Trigonal KTiTe2 from first principles

KTiTe2 was modelled from KZrTe2 (R3m) by replacing Zr by Ti.

The geometry is from r2SCAN (our DFT code, 500 eV cutoff) under symmetry constraints. Values from the hybrid HSE06 (our DFT code) and PBEsol (our DFT code) follow a separate relaxation.

Computing times, on virtual CPUs of a shared AMD EPYC server
Method | k-points | One run
r2SCAN (our DFT code) | 11×11×11 | 1.8 min on 2 CPUs
PBEsol (our DFT code) | 11×11×11 | 1.8 min on 1 CPU
r2SCAN+SOC (VASP) | 11×11×11 | not given
TPSS (VASP) | 11×11×11 | not given
TM (VASP) | 11×11×11 | not given
HSE06 (our DFT code) | 9×9×9 | 97 s on 16 CPUs
PBEsol+DMFT (w2dynamics) | 10×10×10 | not given
One run is the wall time to compute the 4-atom cell from scratch, at fixed geometry with those k-points, plus any analysis of its bands, orbitals and charges, which differs between methods. DMFT's k-points and times are for primitive cells, which can have fewer atoms, and one run covers its bands and all the iterations of its loop.

r2SCAN: This metal's shear constants change too much with the k-mesh or smearing to give. Spin-orbit coupling is left out of the properties listed below, though the crystal holds Te. Bulk KTiTe2 was computed with parallel spins. At its relaxed geometry under PBEsol, the lower of two antiparallel starts ends within 15 meV per magnetic atom, so the true order is left open.

The crystal is trigonal (R3m). Its primitive cell in fractional coordinates:
a, b, c = 4.136, 4.136, 8.559 Å; α, β, γ = 90°, 103.98°, 120°
K 0.9995 0.9998 0.9993
Ti 0.6635 0.8318 0.4953
Te 0.8694 0.4347 0.3041
Te 0.4588 0.2294 0.6881

At 0 K, PBEsol finds no imaginary vibration at the zone centre, though the machine-learned potential PET-OMat-S finds a vibration that is very soft or unstable.

Band gap (eV): r2SCAN gives 0.30, HSE06 gives 1.36, PBEsol gives 0.00
Formation energy (eV/atom): r2SCAN gives −1.032, HSE06 gives −1.073, PBEsol gives −0.833
Spin moment per atom (μB): r2SCAN gives 0.25, HSE06 gives 0.25, PBEsol gives 0.24
Volume per atom (Å³): r2SCAN gives 30.44, HSE06 gives 30.99, PBEsol gives 28.73

In r2SCAN the valence edge is mainly Ti d; the conduction edge is mainly Ti d. LDA in the program GPAW disagrees on the spin moment per atom, giving 0.00 μB. Dynamical mean-field theory (PBEsol+DMFT in w2dynamics; U = 3.7 eV and J = 0.57 eV on Ti d; a static U of 2 eV on Te p) describes the paramagnet at 600 K. Such results depend on U and J, and some true Mott insulators stay metals. The paramagnet is a Fermi liquid. It has a mass enhancement of 1.8 and unscreened d moments of up to 0.8 μB.